Relaxed structures: Sr3P2

In Sr3P2, every P atom was replaced by As or Bi. Each began in the structure of Sr3P2, and the atoms and the lattice relaxed within its symmetry.

Sr3P2 (P-3m1), relaxed in vdW-DF3-opt2 (Quantum ESPRESSO):
{"group": "P-3m1", "cell": {"a": 5.096, "c": 6.649}, "sites": [["P", "2d", "1/3", "2/3", 0.7832], ["Sr", "1a", 0, 0, 0], ["Sr", "2d", "1/3", "2/3", 0.3154]]}

Sr3As2 (P-3m1), relaxed in vdW-DF3-opt2 (Quantum ESPRESSO):
{"group": "P-3m1", "cell": {"a": 5.22, "c": 6.808}, "sites": [["As", "2d", "1/3", "2/3", 0.7842], ["Sr", "1a", 0, 0, 0], ["Sr", "2d", "1/3", "2/3", 0.316]]}

Sr3Bi2 (P-3m1), relaxed in vdW-DF3-opt2 (Quantum ESPRESSO):
{"group": "P-3m1", "cell": {"a": 5.629, "c": 7.217}, "sites": [["Bi", "2d", "1/3", "2/3", 0.7897], ["Sr", "1a", 0, 0, 0], ["Sr", "2d", "1/3", "2/3", 0.3156]]}

Sr3As2 (P-3m1), held on the lattice of Sr3P2, relaxed in PBEsol (our DFT code):
{"group": "P-3m1", "cell": {"a": 5.083, "c": 6.58}, "sites": [["As", "2d", "1/3", "2/3", 0.788], ["Sr", "1a", 0, 0, 0], ["Sr", "2d", "1/3", "2/3", 0.315]]}

Sr3As2 (P-3m1), held on the lattice of Sr3P2, relaxed in vdW-DF3-opt2 (Quantum ESPRESSO):
{"group": "P-3m1", "cell": {"a": 5.097, "c": 6.647}, "sites": [["As", "2d", "1/3", "2/3", 0.7869], ["Sr", "1a", 0, 0, 0], ["Sr", "2d", "1/3", "2/3", 0.3166]]}
